Relaxed structures: CdZrN2

In CdZrN2, one N atom in 14 was replaced by C, O or S. All runs used one cell of 28 atoms, in which the atoms and the lattice relaxed.

C substituting for N in CdZrN2 (R-3m), 1 in 14, relaxed in PBEsol (VASP):
{"group": "R3", "cell": {"a": 8.783, "c": 16.025}, "sites": [["C", "3a", 0, 0, 0.2561], ["Cd", "3a", 0, 0, 0.4991], ["Cd", "9b", 0.0476, 0.8114, 0.1686], ["Cd", "9b", 0.1423, 0.4278, 0.5001], ["N", "3a", 0, 0, 0.7387], ["N", "9b", 0.0452, 0.8103, 0.93], ["N", "9b", 0.046, 0.809, 0.404], ["N", "9b", 0.1423, 0.4268, 0.7367], ["N", "9b", 0.1443, 0.4322, 0.2631], ["Zr", "3a", 0, 0, 0.0006], ["Zr", "9b", 0.049, 0.8102, 0.6673], ["Zr", "9b", 0.1426, 0.4281, 0.9987]]}

O substituting for N in CdZrN2 (R-3m), 1 in 14, relaxed in PBEsol (VASP):
{"group": "R3", "cell": {"a": 8.723, "c": 16.254}, "sites": [["Cd", "3a", 0, 0, 0.5004], ["Cd", "9b", 0.0466, 0.8033, 0.1645], ["Cd", "9b", 0.1422, 0.4295, 0.5001], ["N", "3a", 0, 0, 0.7371], ["N", "9b", 0.0483, 0.81, 0.404], ["N", "9b", 0.0509, 0.8091, 0.9286], ["N", "9b", 0.1414, 0.4251, 0.2622], ["N", "9b", 0.1438, 0.4311, 0.7378], ["O", "3a", 0, 0, 0.2669], ["Zr", "3a", 0, 0, 0.9972], ["Zr", "9b", 0.044, 0.8081, 0.6658], ["Zr", "9b", 0.1377, 0.4221, 0.0031]]}

S substituting for N in CdZrN2 (R-3m), 1 in 14, relaxed in PBEsol (VASP):
{"group": "R3", "cell": {"a": 8.815, "c": 16.491}, "sites": [["Cd", "3a", 0, 0, 0.5002], ["Cd", "9b", 0.046, 0.7777, 0.1629], ["Cd", "9b", 0.1356, 0.4358, 0.5025], ["N", "3a", 0, 0, 0.7387], ["N", "9b", 0.0483, 0.8113, 0.9324], ["N", "9b", 0.0488, 0.8144, 0.4019], ["N", "9b", 0.1419, 0.4312, 0.2641], ["N", "9b", 0.145, 0.4259, 0.7369], ["S", "3a", 0, 0, 0.2404], ["Zr", "3a", 0, 0, 0.0009], ["Zr", "9b", 0.0423, 0.8077, 0.6648], ["Zr", "9b", 0.1274, 0.411, 0.0077]]}
